Relaxed structures: TaRhCo

In TaRhCo, every Co atom was replaced by Fe, Ru or Pt. Each began in the structure of TaRhCo, and the atoms and the lattice relaxed within its symmetry.

TaRhCo (P63/mmc), relaxed in MS-PBEl (VASP):
{"group": "P6_3/mmc", "cell": {"a": 4.224, "c": 5.278}, "sites": [["Co", "2d", "1/3", "2/3", 0.75], ["Rh", "2a", 0, 0, 0], ["Ta", "2c", "1/3", "2/3", 0.25]]}

TaRhFe (P63/mmc), relaxed in PBEsol (our DFT code):
{"group": "P6_3/mmc", "cell": {"a": 4.229, "c": 5.236}, "sites": [["Fe", "2d", "1/3", "2/3", 0.75], ["Rh", "2a", 0, 0, 0], ["Ta", "2c", "1/3", "2/3", 0.25]]}

TaRhFe (P63/mmc), relaxed in MS-PBEl (VASP):
{"group": "P6_3/mmc", "cell": {"a": 4.24, "c": 5.263}, "sites": [["Fe", "2d", "1/3", "2/3", 0.75], ["Rh", "2a", 0, 0, 0], ["Ta", "2c", "1/3", "2/3", 0.25]]}

TaRhFe (P63/mmc), relaxed in HSE06 (our DFT code):
{"group": "P6_3/mmc", "cell": {"a": 4.228, "c": 5.262}, "sites": [["Fe", "2d", "1/3", "2/3", 0.75], ["Rh", "2a", 0, 0, 0], ["Ta", "2c", "1/3", "2/3", 0.25]]}

TaRhRu (P63/mmc), relaxed in PBEsol (our DFT code):
{"group": "P6_3/mmc", "cell": {"a": 4.379, "c": 5.359}, "sites": [["Rh", "2a", 0, 0, 0], ["Ru", "2d", "1/3", "2/3", 0.75], ["Ta", "2c", "1/3", "2/3", 0.25]]}

TaRhRu (P63/mmc), relaxed in MS-PBEl (VASP):
{"group": "P6_3/mmc", "cell": {"a": 4.395, "c": 5.375}, "sites": [["Rh", "2a", 0, 0, 0], ["Ru", "2d", "1/3", "2/3", 0.75], ["Ta", "2c", "1/3", "2/3", 0.25]]}

TaRhRu (P63/mmc), relaxed in HSE06 (our DFT code):
{"group": "P6_3/mmc", "cell": {"a": 4.38, "c": 5.373}, "sites": [["Rh", "2a", 0, 0, 0], ["Ru", "2d", "1/3", "2/3", 0.75], ["Ta", "2c", "1/3", "2/3", 0.25]]}

TaRhPt (P63/mmc), relaxed in r2SCAN (our DFT code):
{"group": "P6_3/mmc", "cell": {"a": 4.462, "c": 5.476}, "sites": [["Pt", "2d", "1/3", "2/3", 0.75], ["Rh", "2a", 0, 0, 0], ["Ta", "2c", "1/3", "2/3", 0.25]]}

TaRhPt (P63/mmc), relaxed in PBEsol (our DFT code):
{"group": "P6_3/mmc", "cell": {"a": 4.442, "c": 5.449}, "sites": [["Pt", "2d", "1/3", "2/3", 0.75], ["Rh", "2a", 0, 0, 0], ["Ta", "2c", "1/3", "2/3", 0.25]]}

TaRhPt (P63/mmc), relaxed in MS-PBEl (VASP):
{"group": "P6_3/mmc", "cell": {"a": 4.444, "c": 5.462}, "sites": [["Pt", "2d", "1/3", "2/3", 0.75], ["Rh", "2a", 0, 0, 0], ["Ta", "2c", "1/3", "2/3", 0.25]]}

TaRhPt (P63/mmc), relaxed in HSE06 (our DFT code):
{"group": "P6_3/mmc", "cell": {"a": 4.446, "c": 5.473}, "sites": [["Pt", "2d", "1/3", "2/3", 0.75], ["Rh", "2a", 0, 0, 0], ["Ta", "2c", "1/3", "2/3", 0.25]]}

TaRhPt (P63/mmc), held on the lattice of TaRhCo, relaxed in r2SCAN (our DFT code):
{"group": "P6_3/mmc", "cell": {"a": 4.23, "c": 5.286}, "sites": [["Pt", "2d", "1/3", "2/3", 0.75], ["Rh", "2a", 0, 0, 0], ["Ta", "2c", "1/3", "2/3", 0.25]]}

TaRhPt (P63/mmc), held on the lattice of TaRhCo, relaxed in PBEsol (our DFT code):
{"group": "P6_3/mmc", "cell": {"a": 4.217, "c": 5.259}, "sites": [["Pt", "2d", "1/3", "2/3", 0.75], ["Rh", "2a", 0, 0, 0], ["Ta", "2c", "1/3", "2/3", 0.25]]}

TaRhPt (P63/mmc), held on the lattice of TaRhCo, relaxed in MS-PBEl (VASP):
{"group": "P6_3/mmc", "cell": {"a": 4.224, "c": 5.278}, "sites": [["Pt", "2d", "1/3", "2/3", 0.75], ["Rh", "2a", 0, 0, 0], ["Ta", "2c", "1/3", "2/3", 0.25]]}

TaRhPt (P63/mmc), held on the lattice of TaRhCo, relaxed in HSE06 (our DFT code):
{"group": "P6_3/mmc", "cell": {"a": 4.203, "c": 5.292}, "sites": [["Pt", "2d", "1/3", "2/3", 0.75], ["Rh", "2a", 0, 0, 0], ["Ta", "2c", "1/3", "2/3", 0.25]]}
